Relaxed structures from a DFT study of Na on Ta's site in Ta3N5 (Cmcm)

They can include metastable forms and reference structures, such as a clean host or a free molecule. Learned potentials proposed many of the starting structures, and made any amorphous part.

A periodic cell (N50NaTa29, charge -4), relaxed in r2SCAN:
80
Lattice="0 -10.2616 0 0 0 10.2984 -9.6807 -5.1308 0" pbc="T T T"
Ta -3.859 -11.621 0.609
N 0 -6.988 0.583
Ta -9.678 -6.504 0.581
Ta -5.815 -6.49 0.614
N -5.768 -12.25 0.711
Ta -7.776 -11.664 0.668
N -7.742 -7.111 0.749
N -3.915 -7.122 0.7
Ta -1.9 -6.534 0.672
N -1.937 -1.974 0.753
N -9.677 -14.977 1.123
N -7.741 -9.776 1.226
N -3.864 -9.771 1.229
N -5.821 -4.638 1.228
N -1.949 -4.644 1.225
Ta -5.803 -13.32 2.573
N -7.594 -12.473 2.574
Ta -7.77 -8.245 2.571
Ta -3.892 -8.194 2.573
Na -0.004 -8.228 2.573
N -5.823 -7.515 2.572
N -2.103 -7.342 2.571
Ta -1.934 -3.114 2.57
N -0.003 -2.486 2.572
N -3.861 -2.394 2.571
N -7.736 -9.774 3.92
N -3.864 -9.772 3.917
N -5.82 -4.639 3.918
N -1.95 -4.643 3.921
N -9.678 -14.98 4.025
N -5.769 -12.249 4.431
N -7.743 -7.111 4.39
N -3.916 -7.123 4.441
N -1.939 -1.976 4.389
Ta -7.779 -11.663 4.479
Ta -3.862 -11.621 4.54
Ta -5.817 -6.49 4.533
Ta -1.903 -6.53 4.478
N -0.003 -6.987 4.557
Ta 0.001 -1.379 4.57
Ta -0.001 -8.918 5.7
Ta -7.741 -8.93 5.763
Ta -3.875 -8.882 5.76
Ta -5.807 -3.754 5.758
Ta -1.939 -3.8 5.767
N -7.731 -13.435 5.905
N -9.677 -8.356 5.919
N -5.814 -8.301 5.924
N -1.94 -8.308 5.91
N -3.859 -3.168 5.919
N -7.678 -10.747 6.388
N -3.869 -10.746 6.379
N -9.679 -5.64 6.423
N -5.806 -5.614 6.377
N -2.002 -5.618 6.387
N -5.791 -12.979 7.721
N -9.671 -12.875 7.721
Ta -7.738 -12.28 7.722
Ta -3.849 -12.293 7.724
N -7.733 -7.834 7.723
N -3.875 -7.849 7.722
Ta -9.665 -7.174 7.722
Ta -5.8 -7.162 7.724
Ta -1.905 -7.15 7.724
N -1.934 -2.704 7.721
N -9.677 -5.644 9.021
N -7.669 -10.749 9.056
N -3.866 -10.746 9.063
N -5.803 -5.615 9.064
N -1.997 -5.618 9.055
N -7.732 -13.437 9.539
N -9.678 -8.358 9.525
N -5.815 -8.302 9.524
N -1.94 -8.307 9.536
N -3.859 -3.17 9.526
Ta -7.744 -8.928 9.678
Ta -3.877 -8.882 9.681
Ta -0.001 -8.919 9.743
Ta -5.809 -3.754 9.683
Ta -1.941 -3.801 9.676

A periodic cell (N50NaTa29, charge -2), relaxed in r2SCAN:
80
Lattice="0 -10.2616 0 0 0 10.2984 -9.6807 -5.1308 0" pbc="T T T"
Ta -3.847 -11.627 0.628
N -0.003 -7.156 0.551
Ta -9.674 -6.477 0.609
Ta -5.823 -6.495 0.623
N -5.778 -12.242 0.698
Ta -7.749 -11.678 0.68
N -3.903 -7.123 0.691
Ta -1.923 -6.545 0.679
N -7.731 -7.136 0.761
N -1.94 -2 0.76
N -7.756 -9.804 1.218
N -3.872 -9.768 1.228
N -1.923 -4.67 1.215
N -5.815 -4.635 1.224
N -0.002 -0.041 1.943
Ta -5.798 -13.322 2.57
N -7.604 -12.482 2.568
Ta -7.779 -8.263 2.575
Ta -3.891 -8.194 2.571
Na -0.007 -8.17 2.559
N -5.797 -7.51 2.574
N -2.089 -7.337 2.569
Ta -1.907 -3.129 2.574
N 0.001 -2.689 2.577
N -3.88 -2.384 2.571
N -0.005 -0.023 3.269
N -7.74 -9.802 3.926
N -3.866 -9.77 3.917
N -1.937 -4.669 3.928
N -5.812 -4.636 3.919
N -5.779 -12.245 4.441
N -7.732 -7.136 4.385
N -3.903 -7.125 4.45
N -1.944 -2.004 4.386
Ta -7.75 -11.675 4.464
Ta -3.85 -11.626 4.523
Ta -5.826 -6.494 4.521
Ta -1.927 -6.541 4.463
N -0.003 -7.154 4.574
Ta -9.677 -6.489 4.587
Ta -7.76 -8.904 5.748
Ta -3.908 -8.882 5.75
Ta -1.931 -3.771 5.75
Ta -5.778 -3.753 5.752
N -7.705 -13.445 5.949
Ta -0.003 -8.693 5.923
N -9.679 -8.28 5.927
N -5.835 -8.3 5.939
N -3.846 -3.168 5.932
N -1.971 -8.315 5.955
N 0 -0.388 6.314
N -7.69 -10.736 6.369
N -3.861 -10.737 6.368
N -5.811 -5.605 6.37
N -2.003 -5.604 6.37
N -9.68 -12.859 7.709
N -5.75 -12.912 7.722
Ta -7.593 -12.193 7.722
Ta -3.806 -12.246 7.726
N -7.78 -7.774 7.724
N -3.924 -7.794 7.723
Ta -9.666 -7.056 7.74
Ta -5.848 -7.121 7.722
Ta -2.071 -7.064 7.72
N -1.896 -2.643 7.722
N -7.67 -10.732 9.065
N -3.848 -10.736 9.074
N -5.809 -5.605 9.072
N -2.014 -5.6 9.064
N -9.675 -5.516 9.157
N -7.707 -13.445 9.491
Ta -0.005 -8.688 9.482
N -5.836 -8.301 9.508
N -1.972 -8.314 9.487
N -3.845 -3.167 9.517
N 0 -3.143 9.523
Ta -7.762 -8.903 9.699
Ta -3.912 -8.882 9.69
Ta -5.78 -3.752 9.688
Ta -1.931 -3.771 9.698

A periodic cell (N50NaTa29, charge -1, atomic moments summing to 0.7 μB), relaxed in r2SCAN:
80
Lattice="0 -10.2616 0 0 0 10.2984 -9.6807 -5.1308 0" pbc="T T T"
Ta -3.883 -11.618 0.602
N 0 -7.049 0.58
Ta -5.787 -6.484 0.602
N -5.785 -12.251 0.714
Ta -7.761 -11.673 0.686
N -3.892 -7.124 0.702
Ta -1.91 -6.539 0.69
N -9.674 -15.117 0.837
N -7.705 -7.122 0.786
Ta -9.674 -6.708 0.777
N -1.968 -1.985 0.789
N -7.718 -9.788 1.229
N -3.863 -9.777 1.222
N -1.955 -4.655 1.229
N -5.829 -4.644 1.221
Ta -5.847 -13.35 2.572
N -7.637 -12.516 2.572
Na 0 -8.517 2.573
Ta -7.616 -8.289 2.571
Ta -3.845 -8.222 2.572
N -9.678 -7.616 2.575
N -5.77 -7.557 2.572
N -2.053 -7.38 2.571
Ta -2.071 -3.155 2.572
N -3.908 -2.439 2.572
N -7.713 -9.787 3.916
N -3.86 -9.776 3.921
N -1.954 -4.654 3.92
N -5.825 -4.646 3.926
N -9.675 -15.116 4.308
N -5.784 -12.251 4.428
N -7.707 -7.124 4.357
N -3.893 -7.126 4.438
Ta -9.677 -6.707 4.375
N -1.971 -1.985 4.357
Ta -7.762 -11.672 4.462
Ta -3.884 -11.615 4.548
Ta -5.79 -6.485 4.545
Ta -1.911 -6.537 4.457
N -0.001 -7.049 4.562
Ta -0.007 -8.732 5.734
Ta -7.705 -8.921 5.756
Ta -3.871 -8.884 5.764
Ta -5.816 -3.753 5.769
Ta -1.976 -3.788 5.758
N -7.715 -13.402 5.93
N -5.812 -8.304 5.923
N -1.963 -8.278 5.937
N -9.677 -8.205 5.86
N -3.865 -3.174 5.919
N -3.859 -10.751 6.378
N -7.698 -10.724 6.373
N -5.819 -5.618 6.378
N -1.991 -5.591 6.373
N -9.676 -5.35 7.039
N -5.78 -12.958 7.723
N -9.678 -12.787 7.721
Ta -3.861 -12.291 7.724
Ta -7.721 -12.232 7.724
N -7.746 -7.884 7.722
N -3.896 -7.829 7.721
Ta -9.67 -7.286 7.723
Ta -5.798 -7.162 7.722
Ta -1.943 -7.099 7.723
N -1.929 -2.74 7.722
N -9.673 -5.354 8.404
N -3.857 -10.75 9.067
N -7.693 -10.722 9.069
N -5.815 -5.619 9.063
N -1.987 -5.591 9.068
N -7.716 -13.404 9.514
N -5.814 -8.303 9.523
N -1.963 -8.279 9.506
N -3.865 -3.178 9.527
N -9.678 -8.2 9.585
Ta -7.707 -8.918 9.684
Ta -3.874 -8.88 9.676
Ta -0.007 -8.733 9.709
Ta -5.817 -3.755 9.672
Ta -1.979 -3.789 9.685

A periodic cell (N50NaTa29, charge -4), relaxed in r2SCAN:
80
Lattice="0 -10.2616 0 0 0 10.2984 -9.6807 -5.1308 0" pbc="T T T"
Ta -7.751 -11.644 0.615
Ta -3.859 -11.64 0.63
Ta -9.675 -6.487 0.605
Ta -5.81 -6.508 0.632
Ta -1.915 -6.515 0.615
N 0 -7.078 0.721
N -5.8 -12.237 0.758
N -7.748 -7.092 0.764
N -3.879 -7.106 0.757
N -1.931 -1.96 0.764
N -9.676 -14.892 1.145
N -7.75 -9.797 1.238
N -3.905 -9.786 1.232
N -5.782 -4.655 1.232
N -1.941 -4.667 1.236
N -0.003 -2.508 2.537
N -7.726 -12.717 2.565
Ta -7.774 -8.266 2.586
Ta -0.012 -8.289 2.632
Ta -3.897 -8.241 2.573
N -5.825 -7.558 2.557
N -1.957 -7.595 2.567
Ta -5.807 -3.109 2.577
Ta -1.931 -3.136 2.585
N -3.858 -2.42 2.557
N -0.004 -9.832 3.742
N -7.673 -9.787 3.93
N -3.877 -9.771 3.925
N -2.004 -4.659 3.927
N -5.793 -4.64 3.924
N -5.77 -12.22 4.347
N -3.91 -7.082 4.346
N 0.001 -6.954 4.274
N -7.755 -7.09 4.367
N -1.929 -1.968 4.372
Ta -3.848 -11.618 4.542
Ta -5.831 -6.486 4.545
Ta 0 -1.274 4.545
Ta -7.763 -11.69 4.568
Ta -1.918 -6.561 4.57
Ta -7.752 -8.914 5.74
Ta -1.924 -3.782 5.734
Na -9.677 -13.97 5.827
Ta -3.874 -8.856 5.768
Ta -5.801 -3.723 5.771
N -7.62 -13.299 5.922
N -9.678 -8.468 5.923
N -5.812 -8.259 5.909
N -2.056 -8.171 5.926
N -3.859 -3.128 5.914
N -7.709 -10.726 6.398
N -3.856 -10.731 6.38
N -5.827 -5.6 6.379
N -1.963 -5.596 6.396
N 0 -0.674 6.351
Ta -7.747 -12.297 7.687
Ta -3.844 -12.277 7.727
N -7.737 -7.856 7.742
Ta -9.673 -7.153 7.655
Ta -1.912 -7.168 7.687
Ta -5.819 -7.147 7.729
N -1.936 -2.722 7.743
N -5.755 -12.981 7.767
N -3.921 -7.847 7.772
N -9.676 -12.776 7.868
N -7.682 -10.747 9.084
N -3.872 -10.741 9.075
N -9.675 -5.631 9.054
N -5.8 -5.612 9.076
N -1.989 -5.619 9.084
N -7.719 -13.444 9.54
N -1.957 -8.318 9.538
Ta -0.004 -8.888 9.618
N -5.826 -8.283 9.567
N -3.854 -3.15 9.568
N 0 -3.207 9.591
Ta -7.766 -8.906 9.679
Ta -3.893 -8.886 9.673
Ta -5.798 -3.756 9.675
Ta -1.926 -3.777 9.676

A periodic cell (N50NaTa29, charge -2), relaxed in r2SCAN:
80
Lattice="0 -10.2616 0 0 0 10.2984 -9.6807 -5.1308 0" pbc="T T T"
Ta -7.699 -11.655 0.604
Ta -3.835 -11.635 0.647
Ta -5.824 -6.503 0.64
Ta -1.962 -6.521 0.602
N -9.679 -12.369 0.705
Ta -9.668 -6.525 0.653
N -5.787 -12.226 0.755
N -7.736 -7.124 0.79
N -3.882 -7.098 0.758
N -1.931 -1.997 0.783
N -7.768 -9.82 1.238
N -3.881 -9.778 1.24
N -1.919 -4.69 1.236
N -5.798 -4.648 1.237
N -9.675 -15.197 1.869
N -7.714 -12.658 2.571
Ta -7.763 -8.293 2.593
Ta -3.901 -8.233 2.585
Ta -0.01 -8.129 2.61
N -9.679 -7.746 2.573
N -5.81 -7.564 2.568
N -1.959 -7.533 2.575
Ta -1.927 -3.159 2.588
Ta -5.792 -3.1 2.585
N -3.863 -2.424 2.565
N -9.673 -15.134 3.33
N -3.867 -9.769 3.929
N -1.992 -4.667 3.947
N -5.79 -4.636 3.928
N -7.669 -9.796 3.953
N -9.675 -12.145 4.311
N -5.764 -12.218 4.363
N -7.743 -7.102 4.371
N -3.906 -7.084 4.366
N -1.929 -1.981 4.374
Ta -3.842 -11.616 4.546
Ta -5.826 -6.484 4.546
Ta -7.734 -11.69 4.575
Ta -1.935 -6.557 4.576
Ta -9.673 -6.495 4.586
Ta -7.737 -8.906 5.749
Ta -1.929 -3.772 5.739
Na -9.669 -13.934 5.785
Ta -3.88 -8.862 5.771
Ta -5.782 -3.732 5.771
N -7.606 -13.306 5.929
N -9.673 -8.362 5.913
N -5.818 -8.263 5.929
N -2.054 -8.178 5.933
N -3.844 -3.134 5.933
N -9.674 -5.737 6.309
N -7.719 -10.719 6.411
N -3.846 -10.73 6.383
N -5.828 -5.599 6.383
N -1.952 -5.588 6.408
Ta -7.673 -12.285 7.668
Ta -3.822 -12.261 7.739
Ta -1.982 -7.157 7.665
Ta -9.667 -7.084 7.684
Ta -5.833 -7.133 7.737
N -5.742 -12.951 7.774
N -9.671 -12.818 7.842
N -7.763 -7.818 7.751
N -3.924 -7.823 7.777
N -1.901 -2.685 7.755
N -7.692 -10.749 9.086
N -3.861 -10.741 9.086
N -5.793 -5.61 9.085
N -1.967 -5.619 9.086
N -9.674 -5.547 9.23
N -7.699 -13.449 9.541
Ta -0.002 -8.713 9.472
N -1.972 -8.322 9.533
N -9.674 -8.281 9.601
N -5.834 -8.287 9.562
N -3.838 -3.156 9.566
Ta -7.764 -8.907 9.692
Ta -3.906 -8.892 9.684
Ta -5.775 -3.76 9.682
Ta -1.918 -3.772 9.684

A periodic cell (N50NaTa29), relaxed in r2SCAN:
80
Lattice="0 -10.2616 0 0 0 10.2984 -9.6807 -5.1308 0" pbc="T T T"
Ta -7.692 -11.649 0.581
Ta -3.858 -11.622 0.639
Ta -9.675 -6.755 0.56
Ta -5.809 -6.492 0.63
Ta -1.979 -6.514 0.583
N -5.794 -12.227 0.744
N -0.002 -7.211 0.68
N -3.883 -7.101 0.747
N -7.73 -7.08 0.802
N -1.948 -1.956 0.794
N -7.748 -9.81 1.215
N -3.894 -9.773 1.23
N -1.944 -4.678 1.214
N -5.794 -4.642 1.227
N -0.002 -10.051 1.961
N -0.004 -2.615 2.545
N -7.718 -12.676 2.562
Ta -7.751 -8.294 2.583
Ta -3.921 -8.23 2.574
Ta -0.008 -7.994 2.59
N -5.812 -7.561 2.559
N -1.963 -7.532 2.566
Ta -1.952 -3.164 2.582
Ta -5.781 -3.101 2.574
N -3.87 -2.428 2.558
N -0.008 -10.015 3.228
N -3.871 -9.76 3.918
N -5.792 -4.628 3.919
N -7.641 -9.775 3.958
N -2.03 -4.647 3.954
N -9.679 -12.085 4.292
N -7.747 -7.061 4.342
N -1.937 -1.941 4.35
N -5.769 -12.211 4.352
N -3.911 -7.081 4.353
Ta -3.859 -11.6 4.534
Ta -5.82 -6.469 4.538
Ta -7.72 -11.673 4.573
Ta -1.958 -6.544 4.571
Ta 0.001 -1.571 4.696
Na -9.673 -13.94 5.726
Ta -7.709 -8.922 5.763
Ta -3.887 -8.859 5.762
Ta -1.97 -3.789 5.756
Ta -5.784 -3.729 5.763
N -7.615 -13.3 5.904
N -9.678 -8.352 5.874
N -5.827 -8.253 5.918
N -2.056 -8.172 5.906
N -3.847 -3.126 5.924
N -9.675 -5.727 6.312
N -7.729 -10.723 6.413
N -3.858 -10.725 6.373
N -5.828 -5.593 6.374
N -1.958 -5.591 6.412
Ta -1.99 -7.175 7.649
Ta -7.677 -12.308 7.651
Ta -3.827 -12.244 7.73
N -7.782 -7.807 7.749
Ta -5.838 -7.117 7.727
Ta -9.67 -7.011 7.715
N -5.747 -12.954 7.761
N -9.678 -12.853 7.812
N -3.929 -7.829 7.762
N -1.891 -2.671 7.753
N -7.679 -10.753 9.067
N -3.87 -10.739 9.079
N -5.793 -5.608 9.075
N -1.994 -5.623 9.067
N -9.678 -5.558 9.256
Ta -0.006 -8.713 9.446
N -7.709 -13.449 9.535
N -1.971 -8.319 9.531
N -9.677 -8.317 9.625
N -5.835 -8.279 9.556
N -3.847 -3.153 9.556
Ta -7.722 -8.931 9.661
Ta -3.904 -8.891 9.672
Ta -5.785 -3.762 9.669
Ta -1.969 -3.796 9.654

A periodic cell (N50NaTa29, charge -3, atomic moments summing to 0.7 μB), relaxed in r2SCAN:
80
Lattice="0 -10.2616 0 0 0 10.2984 -9.6807 -5.1308 0" pbc="T T T"
Ta -7.726 -11.637 0.607
Ta -3.853 -11.635 0.63
Ta -9.675 -6.501 0.612
Ta -5.816 -6.504 0.631
Ta -1.942 -6.505 0.606
N -0.001 -7.079 0.724
N -5.792 -12.23 0.753
N -7.75 -7.094 0.768
N -3.887 -7.099 0.754
N -1.929 -1.965 0.765
N -7.748 -9.794 1.231
N -3.898 -9.782 1.233
N -0.002 -9.773 1.219
N -5.79 -4.651 1.232
N -1.942 -4.663 1.229
N -0.003 -2.511 2.536
N -7.717 -12.686 2.555
Ta -7.766 -8.273 2.585
Ta -3.899 -8.238 2.57
Ta -0.011 -8.184 2.573
N -5.824 -7.565 2.559
N -1.965 -7.561 2.557
Ta -5.803 -3.106 2.574
Ta -1.936 -3.141 2.583
N -3.859 -2.426 2.558
N -9.677 -14.981 3.664
N -7.696 -9.796 3.934
N -3.871 -9.77 3.924
N -1.979 -4.667 3.93
N -5.798 -4.639 3.924
N 0.001 -7.022 4.278
N -5.773 -12.219 4.352
N -7.752 -7.099 4.365
N -3.908 -7.082 4.351
N -1.931 -1.975 4.37
Ta -3.848 -11.616 4.543
Ta -5.83 -6.485 4.546
Ta -9.679 -6.445 4.534
Ta -7.752 -11.697 4.573
Ta -1.93 -6.567 4.575
Ta -7.753 -8.918 5.741
Ta -1.922 -3.786 5.734
Na -9.676 -13.972 5.839
Ta -3.877 -8.861 5.77
Ta -5.798 -3.729 5.773
N -7.62 -13.306 5.928
N -9.677 -8.439 5.931
N -5.817 -8.264 5.913
N -2.054 -8.177 5.93
N -3.854 -3.135 5.918
N -0.002 -0.683 6.307
N -7.726 -10.733 6.4
N -3.857 -10.735 6.379
N -5.826 -5.604 6.379
N -1.949 -5.602 6.397
Ta -7.743 -12.304 7.689
Ta -3.844 -12.276 7.727
N -7.742 -7.851 7.744
Ta -9.673 -7.156 7.691
Ta -1.919 -7.175 7.689
Ta -5.819 -7.146 7.73
N -1.93 -2.716 7.746
N -5.758 -12.975 7.77
N -3.917 -7.844 7.774
N -9.677 -12.816 7.893
N -7.689 -10.743 9.078
N -3.866 -10.742 9.077
N -9.674 -5.614 9.062
N -5.805 -5.612 9.077
N -1.984 -5.614 9.076
N -7.719 -13.44 9.556
Ta -0.005 -8.867 9.639
N -9.68 -8.308 9.577
N -5.827 -8.285 9.566
N -1.959 -8.314 9.552
N -3.854 -3.154 9.566
Ta -7.754 -8.903 9.675
Ta -3.892 -8.887 9.673
Ta -5.799 -3.756 9.674
Ta -1.937 -3.774 9.671

A periodic cell (N50NaTa29, charge -1, atomic moments summing to 0.7 μB), relaxed in r2SCAN:
80
Lattice="0 -10.2616 0 0 0 10.2984 -9.6807 -5.1308 0" pbc="T T T"
Ta -7.703 -11.652 0.588
Ta -3.852 -11.628 0.637
Ta -9.673 -6.631 0.611
Ta -5.815 -6.497 0.63
Ta -1.968 -6.517 0.59
N -5.795 -12.224 0.744
N -0.002 -7.233 0.685
N -3.883 -7.097 0.748
N -7.736 -7.107 0.787
N -1.941 -1.978 0.78
N -7.769 -9.815 1.223
N -3.89 -9.775 1.23
N -1.925 -4.683 1.221
N -5.798 -4.644 1.226
N -9.676 -15.195 1.912
N -7.72 -12.664 2.56
Ta -7.758 -8.294 2.583
Ta -3.911 -8.232 2.576
Ta -0.011 -8.075 2.592
N -5.814 -7.562 2.557
N -1.962 -7.528 2.564
Ta -1.941 -3.161 2.578
Ta -5.792 -3.1 2.575
N -0.003 -2.608 2.553
N -3.868 -2.424 2.557
N -9.678 -15.144 3.283
N -7.665 -9.788 3.948
N -3.875 -9.765 3.919
N -2.006 -4.657 3.942
N -5.794 -4.633 3.918
N 0 -6.995 4.299
N -5.771 -12.214 4.353
N -7.748 -7.086 4.355
N -3.911 -7.081 4.353
N -1.934 -1.961 4.361
Ta -3.856 -11.609 4.536
Ta -5.824 -6.477 4.538
Ta -7.736 -11.683 4.568
Ta -1.944 -6.551 4.566
Ta -9.679 -6.595 4.652
Na -9.677 -13.938 5.749
Ta -7.729 -8.913 5.747
Ta -1.95 -3.78 5.739
Ta -3.887 -8.861 5.762
Ta -5.787 -3.729 5.763
N -7.615 -13.305 5.914
N -9.678 -8.349 5.881
N -5.826 -8.26 5.92
N -2.06 -8.174 5.915
N -3.847 -3.131 5.924
N -9.675 -5.725 6.317
N -7.727 -10.719 6.405
N -3.853 -10.727 6.373
N -5.829 -5.596 6.372
N -1.958 -5.586 6.403
Ta -7.678 -12.293 7.653
Ta -3.827 -12.255 7.73
N -7.776 -7.815 7.746
Ta -1.99 -7.161 7.651
Ta -9.671 -7.052 7.698
Ta -5.838 -7.129 7.727
N -1.897 -2.679 7.75
N -5.746 -12.95 7.762
N -9.678 -12.82 7.819
N -3.93 -7.823 7.765
N -7.688 -10.748 9.073
N -3.866 -10.74 9.078
N -5.797 -5.61 9.075
N -1.983 -5.618 9.073
N -9.678 -5.549 9.24
Ta -0.007 -8.711 9.445
N -7.706 -13.448 9.529
N -1.974 -8.319 9.523
N -9.678 -8.284 9.612
N -5.836 -8.283 9.553
N -3.845 -3.154 9.555
Ta -7.748 -8.915 9.673
Ta -3.907 -8.891 9.672
Ta -5.783 -3.76 9.669
Ta -1.943 -3.781 9.666

A periodic cell (N100NaTa59, charge -4), relaxed in r2SCAN:
160
Lattice="5.8084 -5.1308 10.2984 5.8084 -5.1308 -10.2984 13.553 5.1308 0" pbc="T T T"
Ta 15.495 -1.343 -9.676
N 13.565 -1.963 -9.542
N 5.806 -4.711 -9.174
Ta 13.56 -3.093 -7.723
Ta 9.68 -3.047 -7.723
N 11.636 -2.386 -7.723
N 15.491 -2.416 -7.723
N 9.658 -4.631 -6.385
N 13.55 -4.638 -6.38
N 15.509 0.498 -6.383
N 5.806 -4.711 -6.271
N 9.718 -1.982 -5.858
N 13.564 -1.964 -5.904
N 17.418 -1.983 -5.902
N 21.302 -1.98 -5.904
Ta 9.677 -6.476 -5.769
Ta 7.7 -1.391 -5.825
Ta 11.615 -1.366 -5.755
Ta 15.494 -1.343 -5.77
Ta 19.36 -1.366 -5.731
Ta 5.806 -3.774 -4.607
Ta 13.558 -3.756 -4.533
Ta 17.422 -3.764 -4.533
Ta 9.679 -3.744 -4.541
Ta 15.487 1.392 -4.54
N 3.867 -3.154 -4.386
N 7.749 -3.155 -4.387
N 11.631 -3.162 -4.374
N 15.49 -3.161 -4.385
N 19.359 -3.201 -4.365
N 13.537 1.964 -4.387
N 9.696 -5.607 -3.936
N 13.555 -5.605 -3.931
N 7.813 -0.469 -3.897
N 11.626 -0.477 -3.913
N 15.479 -0.478 -3.927
N 19.361 -0.494 -3.861
N 11.618 -7.787 -2.607
Ta 9.692 -7.136 -2.558
Ta 13.55 -7.14 -2.554
N 9.684 -2.696 -2.577
N 13.557 -2.689 -2.576
N 17.415 -2.705 -2.575
N 21.298 -2.708 -2.574
Ta 3.884 -2.005 -2.589
Ta 7.742 -2.009 -2.593
Ta 11.617 -2.026 -2.567
Ta 15.488 -2.013 -2.578
Ta 19.362 -2.022 -2.586
N 11.606 2.426 -2.572
N 15.489 2.424 -2.574
Ta 13.553 3.109 -2.561
N 5.809 -2.656 -2.54
N 9.61 -5.599 -1.251
N 13.621 -5.6 -1.25
N 17.434 -5.608 -1.234
N 21.288 -5.609 -1.221
N 3.887 -0.476 -1.212
N 7.748 -0.474 -1.216
N 11.607 -0.486 -1.224
N 15.5 -0.481 -1.227
N 19.345 -0.475 -1.215
N 9.675 -8.285 -0.761
N 13.557 -8.286 -0.761
N 3.871 -3.16 -0.756
N 7.746 -3.15 -0.751
N 11.618 -3.169 -0.76
N 15.487 -3.153 -0.761
N 19.346 -3.167 -0.76
N 13.551 1.93 -0.783
N 9.682 1.97 -0.762
Ta 5.807 -3.751 -0.629
Ta 9.67 -3.786 -0.624
Ta 13.559 -3.788 -0.62
Ta 17.423 -3.759 -0.618
Ta 21.295 -3.739 -0.608
Ta 7.749 1.375 -0.615
Ta 11.613 1.367 -0.615
Ta 15.499 1.374 -0.62
Ta 11.614 -8.905 -0.54
N 11.615 -6.98 0.584
Ta 17.424 -6.497 0.609
Ta 7.747 -1.363 0.616
Ta 11.613 -1.372 0.617
Ta 15.483 -1.366 0.615
Ta 19.36 -1.359 0.614
Ta 3.869 -1.345 0.622
Ta 13.552 3.766 0.584
N 15.527 -7.113 0.71
Ta 9.72 -6.52 0.678
Ta 13.509 -6.522 0.678
N 21.259 -1.983 0.71
N 5.806 -1.951 0.763
N 17.414 -1.972 0.76
N 9.679 -1.947 0.766
N 13.551 -1.948 0.765
N 11.61 3.148 0.754
N 15.494 3.151 0.755
N 5.807 -4.634 1.23
N 9.69 -4.625 1.219
N 13.542 -4.626 1.22
N 17.422 -4.644 1.228
N 21.318 -4.633 1.236
N 3.85 0.5 1.237
N 7.741 0.493 1.232
N 11.607 0.48 1.228
N 15.496 0.482 1.228
Na 11.612 -8.225 2.576
N 9.525 -7.324 2.575
N 13.705 -7.327 2.576
Ta 5.798 -3.105 2.575
Ta 9.676 -3.113 2.575
Ta 13.546 -3.112 2.575
Ta 17.42 -3.105 2.575
Ta 21.295 -3.048 2.575
N 3.871 -2.424 2.575
N 7.743 -2.425 2.575
N 11.615 -2.421 2.575
N 15.485 -2.429 2.576
N 19.342 -2.394 2.575
Ta 11.628 2.023 2.575
Ta 15.474 2.025 2.575
N 13.551 2.659 2.575
N 5.807 -4.635 3.921
N 9.689 -4.625 3.931
N 13.543 -4.626 3.931
N 17.423 -4.644 3.923
N 11.608 0.48 3.922
N 15.496 0.482 3.923
N 5.806 -1.951 4.387
N 17.414 -1.972 4.391
N 21.259 -1.983 4.441
N 9.679 -1.948 4.385
N 13.551 -1.948 4.385
Ta 9.72 -6.519 4.473
Ta 7.746 -1.363 4.535
Ta 11.612 -1.372 4.535
Ta 15.482 -1.365 4.536
Ta 19.359 -1.359 4.537
N 11.615 -6.98 4.567
Ta 5.808 -3.751 5.779
Ta 9.67 -3.786 5.774
Ta 13.56 -3.788 5.77
Ta 17.424 -3.759 5.769
Ta 15.5 1.374 5.77
N 3.871 -3.159 5.906
N 7.746 -3.15 5.902
N 11.618 -3.169 5.912
N 15.487 -3.153 5.912
N 9.61 -5.599 6.401
N 11.607 -0.486 6.375
N 15.5 -0.481 6.378
N 19.345 -0.475 6.366
N 9.684 -2.695 7.727
N 13.557 -2.689 7.727
Ta 11.617 -2.026 7.718
Ta 15.488 -2.013 7.729
N 19.36 -0.494 9.011
N 11.631 -3.162 9.525
Ta 9.679 -3.744 9.691
